Relaxed structures: CoNi2S4

Biaxial strain was applied to CoNi2S4 in the (100) plane. Positive strain is tensile. Indices refer to the conventional cell of the ordered crystal (I41/amd). On the cubic axes of the simpler crystal in which Co and Ni aren't told apart, (100) is of the type {110}. The atoms and the rest of the lattice relaxed, so that the only stress is the imposed one.

CoNi2S4 (Fd-3m), relaxed in PBE (GPAW):
{"group": "Fd-3m", "origin": 2, "cell": {"a": 9.397}, "sites": [["Co", "8b", 0.125, 0.125, 0.625], ["Ni", "16c", 0, 0, 0], ["S", "32e", 0.0064, 0.0064, 0.2436]]}

CoNi2S4 (Fd-3m), relaxed in LDA (CP2K):
{"group": "Fd-3m", "origin": 2, "cell": {"a": 9.169}, "sites": [["Co", "8b", 0.125, 0.125, 0.625], ["Ni", "16c", 0, 0, 0], ["S", "32e", 0.0063, 0.0063, 0.2437]]}

CoNi2S4 (Fd-3m), -2% biaxial strain in the (100) plane, relaxed in PBE (GPAW):
{"group": "Imma", "cell": {"a": 6.512, "b": 6.777, "c": 9.209}, "sites": [["Co", "4e", 0, 0.25, 0.6288], ["Ni", "4a", 0, 0, 0], ["Ni", "4c", 0.25, 0.25, 0.25], ["S", "8h", 0, 0.0139, 0.2457], ["S", "8i", 0.2348, 0.25, 0.0046]]}

CoNi2S4 (Fd-3m), -2% biaxial strain in the (100) plane, relaxed in LDA (CP2K):
{"group": "Imma", "cell": {"a": 6.354, "b": 6.617, "c": 8.985}, "sites": [["Co", "4e", 0, 0.25, 0.6289], ["Ni", "4a", 0, 0, 0], ["Ni", "4c", 0.25, 0.25, 0.25], ["S", "8h", 0, 0.0138, 0.2461], ["S", "8i", 0.2349, 0.25, 0.0044]]}

CoNi2S4 (Fd-3m), -1% biaxial strain in the (100) plane, relaxed in PBE (GPAW):
{"group": "Imma", "cell": {"a": 6.578, "b": 6.709, "c": 9.303}, "sites": [["Co", "4e", 0, 0.25, 0.6268], ["Ni", "4a", 0, 0, 0], ["Ni", "4c", 0.25, 0.25, 0.25], ["S", "8h", 0, 0.0133, 0.2446], ["S", "8i", 0.2361, 0.25, 0.0055]]}

CoNi2S4 (Fd-3m), -1% biaxial strain in the (100) plane, relaxed in LDA (CP2K):
{"group": "Imma", "cell": {"a": 6.418, "b": 6.549, "c": 9.077}, "sites": [["Co", "4e", 0, 0.25, 0.6268], ["Ni", "4a", 0, 0, 0], ["Ni", "4c", 0.25, 0.25, 0.25], ["S", "8h", 0, 0.0131, 0.2449], ["S", "8i", 0.2363, 0.25, 0.0054]]}

CoNi2S4 (Fd-3m), +1% biaxial strain in the (100) plane, relaxed in PBE (GPAW):
{"group": "Imma", "cell": {"a": 6.581, "b": 6.711, "c": 9.491}, "sites": [["Co", "4e", 0, 0.25, 0.6267], ["Ni", "4a", 0, 0, 0], ["Ni", "4c", 0.25, 0.25, 0.25], ["S", "8h", 0, 0.0118, 0.2428], ["S", "8i", 0.2376, 0.25, 0.0073]]}

CoNi2S4 (Fd-3m), +1% biaxial strain in the (100) plane, relaxed in LDA (CP2K):
{"group": "Imma", "cell": {"a": 6.42, "b": 6.548, "c": 9.26}, "sites": [["Co", "4e", 0, 0.25, 0.6267], ["Ni", "4a", 0, 0, 0], ["Ni", "4c", 0.25, 0.25, 0.25], ["S", "8h", 0, 0.0114, 0.2429], ["S", "8i", 0.238, 0.25, 0.0073]]}

CoNi2S4 (Fd-3m), +2% biaxial strain in the (100) plane, relaxed in PBE (GPAW):
{"group": "Imma", "cell": {"a": 6.52, "b": 6.778, "c": 9.585}, "sites": [["Co", "4e", 0, 0.25, 0.6282], ["Ni", "4a", 0, 0, 0], ["Ni", "4c", 0.25, 0.25, 0.25], ["S", "8h", 0, 0.0109, 0.2421], ["S", "8i", 0.238, 0.25, 0.008]]}

CoNi2S4 (Fd-3m), +2% biaxial strain in the (100) plane, relaxed in r2SCAN (VASP):
{"group": "Imma", "cell": {"a": 6.48, "b": 6.726, "c": 9.512}, "sites": [["Co", "4e", 0, 0.25, 0.628], ["Ni", "4a", 0, 0, 0], ["Ni", "4c", 0.25, 0.25, 0.25], ["S", "8h", 0, 0.0104, 0.2426], ["S", "8i", 0.2388, 0.25, 0.0076]]}

CoNi2S4 (Fd-3m), +2% biaxial strain in the (100) plane, relaxed in LDA (CP2K):
{"group": "Imma", "cell": {"a": 6.357, "b": 6.613, "c": 9.352}, "sites": [["Co", "4e", 0, 0.25, 0.6283], ["Ni", "4a", 0, 0, 0], ["Ni", "4c", 0.25, 0.25, 0.25], ["S", "8h", 0, 0.0103, 0.2422], ["S", "8i", 0.2384, 0.25, 0.0081]]}

CoNi2S4 (Fd-3m), +2% biaxial strain in the (100) plane, other dimensions held, relaxed in PBE (GPAW):
{"group": "Imma", "cell": {"a": 6.645, "b": 6.778, "c": 9.585}, "sites": [["Co", "4e", 0, 0.25, 0.6266], ["Ni", "4a", 0, 0, 0], ["Ni", "4c", 0.25, 0.25, 0.25], ["S", "8h", 0, 0.0121, 0.2427], ["S", "8i", 0.2373, 0.25, 0.0073]]}

CoNi2S4 (Fd-3m), +2% biaxial strain in the (100) plane, other dimensions held, relaxed in LDA (CP2K):
{"group": "Imma", "cell": {"a": 6.483, "b": 6.613, "c": 9.352}, "sites": [["Co", "4e", 0, 0.25, 0.6266], ["Ni", "4a", 0, 0, 0], ["Ni", "4c", 0.25, 0.25, 0.25], ["S", "8h", 0, 0.0117, 0.2429], ["S", "8i", 0.2377, 0.25, 0.0072]]}
